V4Al (Fmmm)

V4Al was derived from Nb4Al (Fmmm) by replacing Nb by V.

We optimised the atoms and lattice with plane-wave r2SCAN in VASP, keeping the symmetry. For comparison we relaxed it with PBEsol (Quantum ESPRESSO) and the machine-learned potential PET-OMat-S.

Computing times, on virtual CPUs of a shared Intel Xeon server
Method | k-points | One run
r2SCAN (VASP) | 14×14×14 | not given
PBEsol (Quantum ESPRESSO) | 14×14×14 | 3 min on 8 CPUs
PET-OMat-S | n/a | under 1 s on 1 CPU
One run is the wall time to compute the 5-atom cell from scratch, at fixed geometry with those k-points, plus any analysis of its bands, orbitals and charges, which differs between methods.

The density of states is a broadened average over interpolated bands, and can be 20% or more from the value at the Fermi level itself.

Formation energy (eV/atom): r2SCAN gives −0.097, PBEsol gives −0.070, PET-OMat-S gives −0.077
Volume per atom (Å³): r2SCAN gives 13.64, PBEsol gives 13.33, PET-OMat-S gives 13.84
Bulk modulus (GPa): PET-OMat-S gives 155
Density of states at E_F (states/eV per atom): r2SCAN gives 1.32, PBEsol gives 1.35

It has no band gap in r2SCAN, and the states at the Fermi level are mainly V d.

A sample of this composition has been made, with a cell that fits Im-3m (Meikap et al., 2004).

At 0 K, PET-OMat-S finds no imaginary vibration in a supercell of 80 atoms.

The crystal is orthorhombic (Fmmm). Its primitive cell in POSCAR format:
V4Al
1.0
0 2.1081 -1.5429
0 2.1081 1.5429
10.4846 0 -1.5429
Al V
1 4
Direct
0 0 0
0.7993 0.2007 0.4014
0.2007 0.7993 0.5986
0.6035 0.3965 0.7931
0.3965 0.6035 0.2069